Computed properties of Ca4SnPbO8 (P2/m)

Ca4SnPbO8 was derived from Ca2PbO4 (Pbam) by replacing 50% of the Pb by Sn in an ordered pattern.

Structure relaxed by PBE in our DFT code. Also run on that structure: the hybrid HSE06@PBE (GPAW). Relaxed separately: the machine-learned potential MACE-MPA-0.

Computing times, on virtual CPUs of a shared Intel Xeon (Granite Rapids) server
Method | k-points | One run
PBE (our DFT code) | 4×3×7 | 26 s on 1 CPU
r2SCAN+rVV10 (our DFT code) | 4×3×7 | 80 s on 1 CPU
HSE06@PBE (GPAW) | 2×2×4 | not given
MACE-MPA-0 | n/a | under 1 s on 1 CPU
One run is the wall time to compute the 14-atom cell from scratch, at fixed geometry with those k-points, plus any analysis of its bands, orbitals and charges, which differs between methods.

Spin-orbit coupling is left out of the properties listed below, though the crystal holds Pb.

The crystal is monoclinic, P2/m (No. 10), with a = 5.840 Å, b = 3.358 Å, c = 9.882 Å, β = 90.4°. Its sites are O 2m (0.139, 0, 0.797), 2m (0.363, 0, 0.308), 2n (0.273, 1/2, 0.547), 2n (0.244, 1/2, 0.048); Ca 2n (0.572, 1/2, 0.186), 2n (0.072, 1/2, 0.322); Sn 1g (1/2, 0, 1/2); Pb 1a (0, 0, 0). Sn has 6 O at 2.05 to 2.19 Å; Pb has 6 O at 2.17 to 2.25 Å.

Property | PBE | HSE06@PBE | MACE-MPA-0
Band gap (eV) | 1.96 | 3.16 | n/a
Formation energy (eV/atom) | −2.297 | n/a | −2.467
Volume per atom (Å³) | 13.84 | n/a | 13.93
Bulk modulus (GPa) | 110 | n/a | 112
Harmonic-mean electron mass (m_e) | 0.429 | n/a | n/a
Shear modulus (GPa) | 57 | n/a | 55

In PBE the gap is indirect; the valence edge is mainly O p; the conduction edge is mainly O p and Pb s.

At 0 K, PBE finds no imaginary vibration at the zone centre. Its PBE energy of mixing from Ca2PbO4 and Ca2SnO4 in the Pbam structure is +3 meV/atom.